Relaxed structures: Sn3Ge3N8

The amount of Si in Sn3Ge3N8 was varied, by putting it in place of one N atom (next to 2 Ge and 1 Sn) in cells of 28 and 14 atoms. In each cell the atoms and the lattice relaxed.

Si substituting for N (next to 2 Ge and 1 Sn) in Sn3Ge3N8 (P-6), 6.25% Si, spin-polarized, relaxed in PBE (VASP):
28
Lattice="0 0 -6.7101 -4.2382 -7.4964 0 -8.5727 0.0548 0" pbc="T T T"
N -6.086 -0.011 -6.686
Sn -10.088 -6.264 -5.033
Sn -6.663 -5.023 -5.033
N -3.078 -4.87 -5.033
N -8.69 -4.742 -5.033
Sn -8.984 -2.753 -5.033
N -6.791 -2.556 -5.033
Si -3.136 0.02 -5.033
N -6.086 -0.011 -3.379
N -5.558 -5.18 -3.312
Ge -3.891 -4.397 -3.326
N -4.237 -2.563 -3.28
N -9.751 -2.167 -3.267
Ge -5.98 -1.886 -3.322
Ge -2.815 -1.342 -3.223
Sn -10.129 -6.368 -1.678
Sn -6.595 -5.822 -1.678
N -8.514 -5.085 -1.678
N -2.994 -4.879 -1.678
Sn -8.82 -3.055 -1.678
N -6.837 -2.369 -1.678
N -2.923 -0.332 -1.678
N -4.237 -2.563 -0.075
N -9.751 -2.167 -0.088
Ge -2.815 -1.342 -0.132
N -5.558 -5.18 -0.043
Ge -3.891 -4.397 -0.029
Ge -5.98 -1.886 -0.033
